Relaxed structures: BaSrZr2O6

Biaxial strain was applied to BaSrZr2O6 in the (001) plane. Positive strain is tensile. The atoms and the rest of the lattice relaxed, so that the only stress is the imposed one.

BaSrZr2O6 (P4/mmm), unstable to distortion according to a learned potential, relaxed in LDA (GPAW):
{"group": "P4/mmm", "cell": {"a": 4.112, "c": 8.221}, "sites": [["Ba", "1c", 0.5, 0.5, 0], ["O", "1a", 0, 0, 0], ["O", "1b", 0, 0, 0.5], ["O", "4i", 0, 0.5, 0.257], ["Sr", "1d", 0.5, 0.5, 0.5], ["Zr", "2g", 0, 0, 0.2534]]}

BaSrZr2O6 (P4/mmm), -1.5% biaxial strain in the (001) plane, relaxed in LDA (GPAW):
{"group": "P4/mmm", "cell": {"a": 4.05, "c": 8.282}, "sites": [["Ba", "1c", 0.5, 0.5, 0], ["O", "1a", 0, 0, 0], ["O", "1b", 0, 0, 0.5], ["O", "4i", 0, 0.5, 0.2574], ["Sr", "1d", 0.5, 0.5, 0.5], ["Zr", "2g", 0, 0, 0.2536]]}

BaSrZr2O6 (P4/mmm), -3% biaxial strain in the (001) plane, relaxed in LDA (GPAW):
{"group": "P4/mmm", "cell": {"a": 3.988, "c": 8.348}, "sites": [["Ba", "1c", 0.5, 0.5, 0], ["O", "1a", 0, 0, 0], ["O", "1b", 0, 0, 0.5], ["O", "4i", 0, 0.5, 0.258], ["Sr", "1d", 0.5, 0.5, 0.5], ["Zr", "2g", 0, 0, 0.2537]]}

BaSrZr2O6 (P4/mmm), -4.5% biaxial strain in the (001) plane, relaxed in LDA (GPAW):
{"group": "P4/mmm", "cell": {"a": 3.927, "c": 8.42}, "sites": [["Ba", "1c", 0.5, 0.5, 0], ["O", "1a", 0, 0, 0], ["O", "1b", 0, 0, 0.5], ["O", "4i", 0, 0.5, 0.259], ["Sr", "1d", 0.5, 0.5, 0.5], ["Zr", "2g", 0, 0, 0.2538]]}

BaSrZr2O6 (P4/mmm), -4.5% biaxial strain in the (001) plane, other dimensions held, relaxed in LDA (GPAW):
{"group": "P4/mmm", "cell": {"a": 3.927, "c": 8.221}, "sites": [["Ba", "1c", 0.5, 0.5, 0], ["O", "1a", 0, 0, 0], ["O", "1b", 0, 0, 0.5], ["O", "4i", 0, 0.5, 0.2592], ["Sr", "1d", 0.5, 0.5, 0.5], ["Zr", "2g", 0, 0, 0.2534]]}
